Orthorhombic PdAu5In2 from first principles

PdAu5In2 was built from CoAu5In2 (Pmm2; itself made from Au3In by substitution) by replacing Co by Pd.

How was it computed?
We optimised the atoms and lattice with plane-wave r2SCAN in VASP, keeping the symmetry. For comparison we relaxed it with PBEsol (VASP) and the machine-learned potential MACE-MPA-0.

Computing times, on virtual CPUs of a shared Intel Xeon server
Method | k-points | One run
r2SCAN (VASP) | 8×7×8 | 3 min on 16 CPUs
PBEsol (VASP) | 8×7×8 | 4.1 min on 2 CPUs
r2SCAN-L (VASP) | 8×7×8 | 2.3 min on 8 CPUs
MACE-MPA-0 | n/a | under 1 s on 1 CPU
One run is the wall time to compute the 8-atom cell from scratch, at fixed geometry with those k-points, plus any analysis of its bands, orbitals and charges, which differs between methods.

The density of states is a broadened average over interpolated bands, and can be 20% or more from the value at the Fermi level itself.

Where are the atoms?
{"space_group": "Pmm2 (No. 25)", "abc_angstrom": [4.753, 5.766, 5.242], "angles": [90, 90, 90], "sites": [["Pd", "1c", 0.5, 0, 0.3505], ["In", "1d", 0.5, 0.5, 0.3351], ["In", "1a", 0, 0, 0.6486], ["Au", "1b", 0, 0.5, 0.6608], ["Au", "2g", 0, 0.2483, 0.1604], ["Au", "2h", 0.5, 0.2457, 0.8421]]}

What does the calculation predict?
Method | Formation energy (eV/atom) | Volume per atom (Å³) | Bulk modulus (GPa) | Density of states at E_F (states/eV per atom)
r2SCAN | −0.221 | 17.96 | n/a | 0.30
PBEsol | −0.213 | 17.45 | n/a | 0.32
MACE-MPA-0 | −0.195 | 18.54 | 109 | n/a

It has no band gap in r2SCAN.

What is known of its stability?
At 0 K, MACE-MPA-0 finds no imaginary vibration in a supercell of 64 atoms.